Relaxed structures: PbBi

The outermost plane of Pb on both faces of a (110) film of PbBi was replaced by Zn, Ga or In. The film has 10 atoms in its cell. They relaxed, at the in-plane lattice that an earlier step gave it.

A (110) film of PbBi, about 12 Å thick ({100} on the underlying cubic axes), relaxed in PBEsol (VASP):
10
Lattice="5.086 0 0 0 4.8825 0 0 0 22.781" pbc="T T F"
Pb 0 2.441 6.538
Bi 2.543 0 6.661
Pb 0 0 8.88
Bi 2.543 2.441 8.891
Bi 2.543 0 11.391
Pb 0 2.441 11.391
Pb 0 0 13.901
Bi 2.543 2.441 13.89
Bi 2.543 0 16.12
Pb 0 2.441 16.243

A (110) film of PbBi, about 12 Å thick ({100} on the underlying cubic axes), with Zn for the outermost Pb, relaxed in PBEsol (VASP):
10
Lattice="5.086 0 0 0 4.8825 0 0 0 22.7056" pbc="T T F"
Bi 2.543 0 6.78
Zn 0 2.441 6.904
Pb 0 0 8.847
Bi 2.543 2.441 8.867
Bi 2.543 0 11.353
Pb 0 2.441 11.353
Bi 2.543 2.441 13.838
Pb 0 0 13.858
Zn 0 2.441 15.802
Bi 2.543 0 15.925

A (110) film of PbBi, about 12 Å thick ({100} on the underlying cubic axes), with Ga for the outermost Pb, relaxed in PBEsol (VASP):
10
Lattice="5.086 0 0 0 4.8825 0 0 0 22.7056" pbc="T T F"
Bi 2.543 0 6.766
Ga 0 2.441 6.76
Bi 2.543 2.441 8.831
Pb 0 0 8.875
Bi 2.543 0 11.353
Pb 0 2.441 11.353
Pb 0 0 13.831
Bi 2.543 2.441 13.875
Bi 2.543 0 15.939
Ga 0 2.441 15.946

A (110) film of PbBi, about 12 Å thick ({100} on the underlying cubic axes), with In for the outermost Pb, relaxed in PBEsol (VASP):
10
Lattice="5.086 0 0 0 4.8825 0 0 0 22.7056" pbc="T T F"
In 0 2.441 6.436
Bi 2.543 0 6.719
Bi 2.543 2.441 8.826
Pb 0 0 8.877
Bi 2.543 0 11.353
Pb 0 2.441 11.353
Pb 0 0 13.829
Bi 2.543 2.441 13.879
Bi 2.543 0 15.986
In 0 2.441 16.27
